Relaxed structures: BaZrN2

Hydrostatic pressure was applied to BaZrN2. The atoms and the lattice relaxed at each pressure.

BaZrN2 (P4/nmm), relaxed in BLYP (our DFT code):
{"group": "P4/nmm", "origin": 2, "cell": {"a": 4.222, "c": 8.596}, "sites": [["Ba", "2c", 0.25, 0.25, 0.6503], ["N", "2a", 0.25, 0.75, 0], ["N", "2c", 0.25, 0.25, 0.3222], ["Zr", "2c", 0.25, 0.25, 0.0874]]}

BaZrN2 (P4/nmm), at 4 GPa, relaxed in r2SCAN (our DFT code):
{"group": "P4/nmm", "origin": 2, "cell": {"a": 4.133, "c": 8.258}, "sites": [["Ba", "2c", 0.25, 0.25, 0.6526], ["N", "2a", 0.25, 0.75, 0], ["N", "2c", 0.25, 0.25, 0.3282], ["Zr", "2c", 0.25, 0.25, 0.0885]]}

BaZrN2 (P4/nmm), at 4 GPa, relaxed in PBEsol (VASP):
{"group": "P4/nmm", "origin": 2, "cell": {"a": 4.102, "c": 8.178}, "sites": [["Ba", "2c", 0.25, 0.25, 0.6532], ["N", "2a", 0.25, 0.75, 0], ["N", "2c", 0.25, 0.25, 0.3304], ["Zr", "2c", 0.25, 0.25, 0.0884]]}

BaZrN2 (P4/nmm), at 4 GPa, relaxed in BLYP (our DFT code):
{"group": "P4/nmm", "origin": 2, "cell": {"a": 4.181, "c": 8.428}, "sites": [["Ba", "2c", 0.25, 0.25, 0.6505], ["N", "2a", 0.25, 0.75, 0], ["N", "2c", 0.25, 0.25, 0.3264], ["Zr", "2c", 0.25, 0.25, 0.0884]]}

BaZrN2 (P4/nmm), at 8 GPa, relaxed in r2SCAN (our DFT code):
{"group": "P4/nmm", "origin": 2, "cell": {"a": 4.101, "c": 8.138}, "sites": [["Ba", "2c", 0.25, 0.25, 0.6537], ["N", "2a", 0.25, 0.75, 0], ["N", "2c", 0.25, 0.25, 0.3312], ["Zr", "2c", 0.25, 0.25, 0.0893]]}

BaZrN2 (P4/nmm), at 8 GPa, relaxed in PBEsol (VASP):
{"group": "P4/nmm", "origin": 2, "cell": {"a": 4.07, "c": 8.06}, "sites": [["Ba", "2c", 0.25, 0.25, 0.6545], ["N", "2a", 0.25, 0.75, 0], ["N", "2c", 0.25, 0.25, 0.3335], ["Zr", "2c", 0.25, 0.25, 0.0892]]}

BaZrN2 (P4/nmm), at 8 GPa, relaxed in BLYP (our DFT code):
{"group": "P4/nmm", "origin": 2, "cell": {"a": 4.143, "c": 8.295}, "sites": [["Ba", "2c", 0.25, 0.25, 0.6513], ["N", "2a", 0.25, 0.75, 0], ["N", "2c", 0.25, 0.25, 0.3296], ["Zr", "2c", 0.25, 0.25, 0.0892]]}

BaZrN2 (P4/nmm), at 12 GPa, relaxed in r2SCAN (our DFT code):
{"group": "P4/nmm", "origin": 2, "cell": {"a": 4.071, "c": 8.034}, "sites": [["Ba", "2c", 0.25, 0.25, 0.6549], ["N", "2a", 0.25, 0.75, 0], ["N", "2c", 0.25, 0.25, 0.3339], ["Zr", "2c", 0.25, 0.25, 0.09]]}

BaZrN2 (P4/nmm), at 12 GPa, relaxed in PBEsol (VASP):
{"group": "P4/nmm", "origin": 2, "cell": {"a": 4.041, "c": 7.957}, "sites": [["Ba", "2c", 0.25, 0.25, 0.656], ["N", "2a", 0.25, 0.75, 0], ["N", "2c", 0.25, 0.25, 0.3362], ["Zr", "2c", 0.25, 0.25, 0.09]]}

BaZrN2 (P4/nmm), at 12 GPa, relaxed in BLYP (our DFT code):
{"group": "P4/nmm", "origin": 2, "cell": {"a": 4.111, "c": 8.181}, "sites": [["Ba", "2c", 0.25, 0.25, 0.6525], ["N", "2a", 0.25, 0.75, 0], ["N", "2c", 0.25, 0.25, 0.3324], ["Zr", "2c", 0.25, 0.25, 0.0899]]}

BaZrN2 (P4/nmm), at 16 GPa, relaxed in r2SCAN (our DFT code):
{"group": "P4/nmm", "origin": 2, "cell": {"a": 4.043, "c": 7.942}, "sites": [["Ba", "2c", 0.25, 0.25, 0.6562], ["N", "2a", 0.25, 0.75, 0], ["N", "2c", 0.25, 0.25, 0.3364], ["Zr", "2c", 0.25, 0.25, 0.0908]]}

BaZrN2 (P4/nmm), at 16 GPa, relaxed in PBEsol (VASP):
{"group": "P4/nmm", "origin": 2, "cell": {"a": 4.014, "c": 7.865}, "sites": [["Ba", "2c", 0.25, 0.25, 0.6576], ["N", "2a", 0.25, 0.75, 0], ["N", "2c", 0.25, 0.25, 0.3388], ["Zr", "2c", 0.25, 0.25, 0.0909]]}

BaZrN2 (P4/nmm), at 16 GPa, relaxed in BLYP (our DFT code):
{"group": "P4/nmm", "origin": 2, "cell": {"a": 4.08, "c": 8.082}, "sites": [["Ba", "2c", 0.25, 0.25, 0.6537], ["N", "2a", 0.25, 0.75, 0], ["N", "2c", 0.25, 0.25, 0.3348], ["Zr", "2c", 0.25, 0.25, 0.0906]]}
